Computed properties of Sr2UPbO6 (Fm-3m)

Sr2UPbO6 was derived from Ba2UCdO6 (Fm-3m) by replacing Ba by Sr, then replacing Cd by Ni, then replacing Ni by Pb.

How was it computed?
The geometry is from PBEsol (our DFT code, 420 eV cutoff) under symmetry constraints. Single-point runs followed with the hybrid HSE06 (VASP).

Computing times, on virtual CPUs of a shared AMD EPYC server
Method | k-points | One run
PBEsol (our DFT code) | 6×6×6 | 6.2 s on 1 CPU
r2SCAN (our DFT code) | 6×6×6 | 16 s on 1 CPU
PBEsol0 (VASP) | 3×3×3 | not given
HSE06 (VASP) | 3×3×3 | not given
One run is the wall time to compute the 10-atom cell from scratch, at fixed geometry with those k-points, plus any analysis of its bands, orbitals and charges, which differs between methods. Semilocal runs correct the energies, forces and stresses of HSE06 (VASP) for a coarse k-mesh, and a single run's time leaves them out.

A machine-learned potential finds that this structure, once disturbed, distorts and gains at least 222 meV per atom. Spin-orbit coupling is left out of the properties listed below, though the crystal holds Pb. Spin-orbit coupling is strong in a 5f shell, and a method leaves it out unless its name or settings say otherwise. Spin-orbit coupling splits 5f bands by about 1 eV, so the gaps, masses and densities of states of a method without it are rough. PBEsol: Without a Hubbard U, the 5f levels lie too near the Fermi level, and PBEsol's volumes for magnetic 5f compounds are typically 4 to 5% below the measured ones. HSE06: A partly filled 5f shell can settle in one of several states, which need not be the lowest, nor the same in every cell. The HSE06 k-mesh is coarse, which can put its gap about 0.1 eV off.

Where are the atoms?
The crystal is cubic, Fm-3m (No. 225), with a = 8.825 Å. Its sites are O 24e (0, 0, 0.233); Pb 4b (0, 0, 1/2); Sr 8c (1/4, 1/4, 1/4); U 4a (0, 0, 0).

What is known of its stability?
At 0 K, PBEsol finds it unstable, with imaginary vibration at the zone centre (down to 220i cm⁻¹).

What does the calculation predict?
Property | Method and value
Band gap (eV) | PBEsol gives 0.93, HSE06 gives 2.32
Formation energy (eV/atom) | PBEsol gives −2.503
Volume per atom (Å³) | PBEsol gives 17.19
Harmonic-mean hole mass (m_e) | PBEsol gives 2.31

In PBEsol the gap is nearly direct; the valence edge is mainly U f and O p; the conduction edge is mainly U f. The hybrid PBEsol0 in the program VASP disagrees on the band gap, giving 3.02 eV.